Relaxed structures: Cu2ZnSiSe4

One point defect at a time was put into Cu2ZnSiSe4: Cu-on-Si antisite; Zn-on-Si antisite; Zn-on-Cu antisite (site 2 of 2). The perfect cell has 32 atoms. Its lattice was held, and the atoms relaxed.

Cu2ZnSiSe4 (I-4), relaxed in PBEsol (Quantum ESPRESSO):
{"group": "I-4", "cell": {"a": 5.515, "c": 10.903}, "sites": [["Cu", "2a", 0, 0, 0], ["Cu", "2d", 0, 0.5, 0.75], ["Se", "8g", 0.2385, 0.2485, 0.6215], ["Si", "2b", 0, 0, 0.5], ["Zn", "2c", 0, 0.5, 0.25]]}

A neutral Cu-on-Si antisite in Cu2ZnSiSe4 (I-4), 32-atom cell, relaxed in PBEsol (Quantum ESPRESSO):
{"group": "I-4", "cell": {"a": 7.799, "c": 21.806}, "sites": [["Cu", "2a", 0, 0, 0], ["Cu", "4e", 0, 0, 0.2464], ["Cu", "4f", 0, 0.5, 0.0044], ["Cu", "8g", 0.244, 0.7497, 0.3747], ["Se", "8g", 0.0033, 0.7482, 0.3089], ["Se", "8g", 0.0042, 0.2454, 0.5603], ["Se", "8g", 0.0045, 0.7413, 0.8128], ["Se", "8g", 0.0099, 0.2464, 0.0612], ["Si", "2b", 0, 0, 0.5], ["Si", "2c", 0, 0.5, 0.25], ["Si", "2d", 0, 0.5, 0.75], ["Zn", "8g", 0.2413, 0.7454, 0.1227]]}

A neutral Zn-on-Si antisite in Cu2ZnSiSe4 (I-4), 32-atom cell, relaxed in PBEsol (Quantum ESPRESSO):
{"group": "I-4", "cell": {"a": 7.799, "c": 21.806}, "sites": [["Cu", "4e", 0, 0, 0.2449], ["Cu", "4f", 0, 0.5, 0.0024], ["Cu", "8g", 0.2433, 0.7509, 0.3738], ["Se", "8g", 0.0033, 0.7498, 0.3077], ["Se", "8g", 0.0045, 0.7401, 0.8131], ["Se", "8g", 0.0047, 0.2449, 0.5607], ["Se", "8g", 0.0087, 0.252, 0.0636], ["Si", "2b", 0, 0, 0.5], ["Si", "2c", 0, 0.5, 0.25], ["Si", "2d", 0, 0.5, 0.75], ["Zn", "2a", 0, 0, 0], ["Zn", "8g", 0.2438, 0.2558, 0.3761]]}

A neutral Zn-on-Cu antisite (site 2 of 2) in Cu2ZnSiSe4 (I-4), 32-atom cell, relaxed in PBEsol (Quantum ESPRESSO):
{"group": "I-4", "cell": {"a": 7.799, "c": 21.806}, "sites": [["Cu", "2a", 0, 0, 0], ["Cu", "2c", 0, 0.5, 0.25], ["Cu", "2d", 0, 0.5, 0.75], ["Cu", "8g", 0.2477, 0.2502, 0.126], ["Se", "8g", 0.0026, 0.7481, 0.5656], ["Se", "8g", 0.0027, 0.7566, 0.0644], ["Se", "8g", 0.0035, 0.2547, 0.3136], ["Se", "8g", 0.0046, 0.2554, 0.8139], ["Si", "8g", 0.2458, 0.749, 0.1262], ["Zn", "2b", 0, 0, 0.5], ["Zn", "4e", 0, 0, 0.2496], ["Zn", "4f", 0, 0.5, 0.003]]}
